Mg2SbSe2 (P63/mmc)

This crystal was modelled from Mg2SbTe2 (P63/mmc; itself made from Ni2SbTe2 by substitution) by replacing Te by Se.

Method
We optimised the atoms and lattice with plane-wave r2SCAN+D3(BJ) in VASP, keeping the symmetry. For comparison we relaxed it with PBE+D3(BJ) (VASP).

Computing times, on virtual CPUs of a shared server
Method | k-points | One run
r2SCAN+D3(BJ) (VASP) | 9×9×2 | not given
r2SCAN+D3(BJ) (GPAW) | 9×9×2 | 2.2 min on 8 CPUs
PBE+D3(BJ) (VASP) | 9×9×2 | not given
r2SCAN+D4 (VASP) | 9×9×2 | not given
One run is the wall time to compute the 10-atom cell from scratch, at fixed geometry with those k-points, plus any analysis of its bands, orbitals and charges, which differs between methods.

A machine-learned potential finds that this structure, once disturbed, distorts and gains at least 269 meV per atom. The density of states is a broadened average over interpolated bands, and can be 20% or more from the value at the Fermi level itself.

Structure
The crystal is hexagonal, P63/mmc (No. 194), with a = 4.107 Å, c = 17.045 Å. Its sites are Mg 4e (0, 0, 0.1291); Sb 2c (1/3, 2/3, 1/4); Se 4f (2/3, 1/3, 0.0791).

Properties
Property | r2SCAN+D3(BJ) | PBE+D3(BJ)
Formation energy (eV/atom) | −0.535 | −0.448
Volume per atom (Å³) | 24.89 | 24.07
Density of states at E_F (states/eV per atom) | 0.70 | 0.65

It has no band gap in r2SCAN+D3(BJ), and the states at the Fermi level are mainly Sb p and Se p.

Stability
At 0 K, PBE+D3(BJ) finds a vibration that is very soft or unstable.